Orthorhombic Rb4Al5In from first principles

Rb4Al5In was built from Rb2In3 (I4/mmm) by replacing 83.3% of the In by Al in an ordered pattern.

Method
VASP relaxed the cell in HSE06, with PBE PAW potentials (Al, Rb_sv, In_d), a 450 eV cutoff, Gaussian smearing of 0.1 eV, 25% exact exchange screened at 0.2 1/Å, and energies, forces and stresses corrected to twice the k-points along each axis by r2SCAN's change. That geometry also served for TM (VASP). A copy was also relaxed with r2SCAN (VASP) and the machine-learned potential MACE-MPA-0.

Computing times, on virtual CPUs of a shared Intel Xeon server
Method | k-points | One run
HSE06 (VASP) | 3×3×3 | 4.6 min on 16 CPUs
r2SCAN (VASP) | 5×5×5 | 3.1 min on 2 CPUs
TM (VASP) | 5×5×5 | 15 min on 1 CPU
MACE-MPA-0 | n/a | under 1 s on 1 CPU
One run is the wall time to compute the 10-atom cell from scratch, at fixed geometry with those k-points, plus any analysis of its bands, orbitals and charges, which differs between methods. Semilocal runs correct the energies, forces and stresses of HSE06 (VASP) for a coarse k-mesh, and a single run's time leaves them out.

TM is Tao and Mo's meta-GGA, which comes from an expansion of the density matrix. TM typically makes a semiconductor's gap 1.0 eV too narrow. The HSE06 k-mesh is coarse, which can put its gap about 0.05 eV off.

Structure
The crystal is orthorhombic (Imm2). Its primitive cell in POSCAR format:
Rb4Al5In
1.0
0 -6.5384 0
-6.4126 0 0
3.2063 -3.2692 -7.9784
Rb Al In
4 5 1
Direct
0.748 0.7484 0.4967
0.2448 0.2516 0.5033
0.3914 0.6114 0.2228
0.6142 0.3886 0.7772
0.1221 0.8696 0.7392
0.8613 0.1304 0.2608
0.997 0.7066 0
0.997 0.2934 0
0.7204 0 0
0.3039 0 0

Properties
Method | Band gap (eV) | Formation energy (eV/atom) | Volume per atom (Å³)
HSE06 | 0.35 | 0.004 | 33.45
r2SCAN | 0.11 | −0.042 | 33.24
MACE-MPA-0 | n/a | 0.066 | 33.28
TM | 0.05 | n/a | n/a

In HSE06 the conduction edge is mainly Al p, In p and Rb d.

Stability
At 0 K, MACE-MPA-0 finds a vibration that is very soft or unstable.